Relaxed structures: Mo3Te4

In Mo3Te4, every Mo atom was replaced by Ti, V or Cr. Each began in the structure of Mo3Te4, and the atoms and the lattice relaxed within its symmetry.

Mo3Te4 (R-3), relaxed in PBEsol (our DFT code):
{"group": "R-3", "cell": {"a": 10.105, "c": 11.739}, "sites": [["Mo", "18f", 0.0168, 0.1602, 0.4026], ["Te", "6c", 0, 0, 0.211], ["Te", "18f", 0.0006, 0.3692, 0.2518]]}

Mo3Te4 (R-3), relaxed in MS1 (VASP):
{"group": "R-3", "cell": {"a": 10.18, "c": 11.918}, "sites": [["Mo", "18f", 0.0148, 0.1586, 0.4042], ["Te", "6c", 0, 0, 0.2157], ["Te", "18f", 0.0037, 0.3685, 0.2515]]}

Mo3Te4 (R-3), relaxed in HISS (our DFT code):
{"group": "R-3", "cell": {"a": 10.233, "c": 11.906}, "sites": [["Mo", "18f", 0.0131, 0.1548, 0.4062], ["Te", "6c", 0, 0, 0.2177], ["Te", "18f", 0.0081, 0.3701, 0.2526]]}

Ti3Te4 (R-3), relaxed in HISS (our DFT code):
{"group": "R-3", "cell": {"a": 10.585, "c": 12.063}, "sites": [["Te", "6c", 0, 0, 0.2401], ["Te", "18f", 0.0087, 0.3834, 0.2597], ["Ti", "18f", 0.0322, 0.1947, 0.4002]]}

V3Te4 (R-3), unstable to distortion according to a learned potential, relaxed in r2SCAN (our DFT code):
{"group": "R-3", "cell": {"a": 10.073, "c": 11.693}, "sites": [["Te", "6c", 0, 0, 0.2059], ["Te", "18f", 0.0146, 0.3689, 0.2474], ["V", "18f", 0.0148, 0.1552, 0.3923]]}

V3Te4 (R-3), unstable to distortion according to a learned potential, relaxed in HISS (our DFT code):
{"group": "R-3", "cell": {"a": 10.145, "c": 11.768}, "sites": [["Te", "6c", 0, 0, 0.1987], ["Te", "18f", 0.0206, 0.3098, 0.5805], ["V", "18f", 0.0094, 0.1438, 0.3828]]}

Cr3Te4 (R-3), relaxed in MS1 (VASP):
{"group": "R-3", "cell": {"a": 9.931, "c": 10.976}, "sites": [["Cr", "18f", 0.0086, 0.1433, 0.4078], ["Te", "6c", 0, 0, 0.2056], ["Te", "18f", 0.0136, 0.3706, 0.2586]]}

Cr3Te4 (R-3), relaxed in HISS (our DFT code):
{"group": "R-3", "cell": {"a": 9.981, "c": 10.891}, "sites": [["Cr", "18f", 0.0078, 0.1398, 0.4092], ["Te", "6c", 0, 0, 0.2056], ["Te", "18f", 0.018, 0.3747, 0.26]]}

Cr3Te4 (R-3), held on the lattice of Mo3Te4, relaxed in PBEsol (our DFT code):
{"group": "R-3", "cell": {"a": 10.103, "c": 11.739}, "sites": [["Cr", "18f", 0.0041, 0.143, 0.4117], ["Te", "6c", 0, 0, 0.2265], ["Te", "18f", 0.0116, 0.3093, 0.5873]]}

Cr3Te4 (R-3), held on the lattice of Mo3Te4, relaxed in r2SCAN (our DFT code):
{"group": "R-3", "cell": {"a": 10.37, "c": 11.906}, "sites": [["Cr", "18f", 0.0038, 0.139, 0.4133], ["Te", "6c", 0, 0, 0.2293], ["Te", "18f", 0.0119, 0.3032, 0.5876]]}

Cr3Te4 (R-3), held on the lattice of Mo3Te4, relaxed in HISS (our DFT code):
{"group": "R-3", "cell": {"a": 10.239, "c": 11.89}, "sites": [["Cr", "18f", 0.0018, 0.1355, 0.4161], ["Te", "6c", 0, 0, 0.2318], ["Te", "18f", 0.0104, 0.3028, 0.5852]]}
